Relaxed structures: Hf3N2

One point defect at a time was put into Hf3N2: N vacancy; Hf vacancy (6-fold site); N interstitial. The perfect cell has 35 atoms. Its lattice was held, and the atoms relaxed.

A neutral N vacancy in Hf3N2 (R-3m), 35-atom cell, relaxed in r2SCAN:
{"group": "R3", "cell": {"a": 8.491, "c": 23.307}, "sites": [["Hf", "3a", 0, 0, 0.0653], ["Hf", "3a", 0, 0, 0.2865], ["Hf", "3a", 0, 0, 0.5063], ["Hf", "9b", 0.0459, 0.2376, 0.953], ["Hf", "9b", 0.0482, 0.2385, 0.1729], ["Hf", "9b", 0.0483, 0.2425, 0.7324], ["Hf", "9b", 0.1398, 0.7152, 0.2843], ["Hf", "9b", 0.1408, 0.7124, 0.0643], ["Hf", "9b", 0.1422, 0.7136, 0.5066], ["N", "3a", 0, 0, 0.8976], ["N", "9b", 0.0464, 0.2368, 0.3406], ["N", "9b", 0.0484, 0.2394, 0.5639], ["N", "9b", 0.1414, 0.7134, 0.8979], ["N", "9b", 0.143, 0.7136, 0.6741]]}

A neutral N vacancy in Hf3N2 (R-3m), 35-atom cell, relaxed in PBEsol:
{"group": "R3", "cell": {"a": 8.45, "c": 23.113}, "sites": [["Hf", "3a", 0, 0, 0.0648], ["Hf", "3a", 0, 0, 0.2864], ["Hf", "3a", 0, 0, 0.5071], ["Hf", "9b", 0.046, 0.2377, 0.953], ["Hf", "9b", 0.0479, 0.2381, 0.1733], ["Hf", "9b", 0.0481, 0.2418, 0.7321], ["Hf", "9b", 0.1396, 0.7154, 0.2842], ["Hf", "9b", 0.1406, 0.7125, 0.0637], ["Hf", "9b", 0.1422, 0.7136, 0.5072], ["N", "3a", 0, 0, 0.8966], ["N", "9b", 0.0468, 0.2373, 0.3414], ["N", "9b", 0.0482, 0.2394, 0.5632], ["N", "9b", 0.1414, 0.7131, 0.8971], ["N", "9b", 0.1429, 0.7141, 0.675]]}

A neutral Hf vacancy (6-fold site) in Hf3N2 (R-3m), 35-atom cell, relaxed in r2SCAN:
{"group": "R-3", "cell": {"a": 8.491, "c": 23.307}, "sites": [["Hf", "6c", 0, 0, 0.2199], ["Hf", "18f", 0.0458, 0.2308, 0.8907], ["Hf", "18f", 0.0513, 0.2378, 0.4468], ["Hf", "18f", 0.0514, 0.2441, 0.6668], ["N", "6c", 0, 0, 0.3882], ["N", "18f", 0.0462, 0.2377, 0.2786], ["N", "18f", 0.0496, 0.2515, 0.0575]]}

A neutral Hf vacancy (6-fold site) in Hf3N2 (R-3m), 35-atom cell, relaxed in PBEsol:
{"group": "R-3", "cell": {"a": 8.45, "c": 23.113}, "sites": [["Hf", "6c", 0, 0, 0.2214], ["Hf", "18f", 0.0452, 0.2304, 0.8918], ["Hf", "18f", 0.0503, 0.2432, 0.6668], ["Hf", "18f", 0.0517, 0.2375, 0.4459], ["N", "6c", 0, 0, 0.3894], ["N", "18f", 0.0464, 0.2378, 0.2775], ["N", "18f", 0.0492, 0.2494, 0.0581]]}

A neutral N interstitial in Hf3N2 (R-3m), 35-atom cell, relaxed in r2SCAN:
{"group": "R-3", "cell": {"a": 8.491, "c": 23.307}, "sites": [["Hf", "3a", 0, 0, 0], ["Hf", "6c", 0, 0, 0.2211], ["Hf", "18f", 0.0463, 0.2389, 0.6674], ["Hf", "18f", 0.0464, 0.2383, 0.887], ["Hf", "18f", 0.047, 0.2333, 0.4458], ["N", "3b", 0, 0, 0.5], ["N", "6c", 0, 0, 0.3847], ["N", "18f", 0.0469, 0.2371, 0.0544], ["N", "18f", 0.0474, 0.2368, 0.2786]]}

A neutral N interstitial in Hf3N2 (R-3m), 35-atom cell, relaxed in PBEsol:
{"group": "R-3", "cell": {"a": 8.45, "c": 23.113}, "sites": [["Hf", "3a", 0, 0, 0], ["Hf", "6c", 0, 0, 0.2217], ["Hf", "18f", 0.0465, 0.2392, 0.6676], ["Hf", "18f", 0.0468, 0.2383, 0.8877], ["Hf", "18f", 0.047, 0.2332, 0.4451], ["N", "3b", 0, 0, 0.5], ["N", "6c", 0, 0, 0.3854], ["N", "18f", 0.0472, 0.2372, 0.2777], ["N", "18f", 0.0476, 0.2374, 0.0554]]}
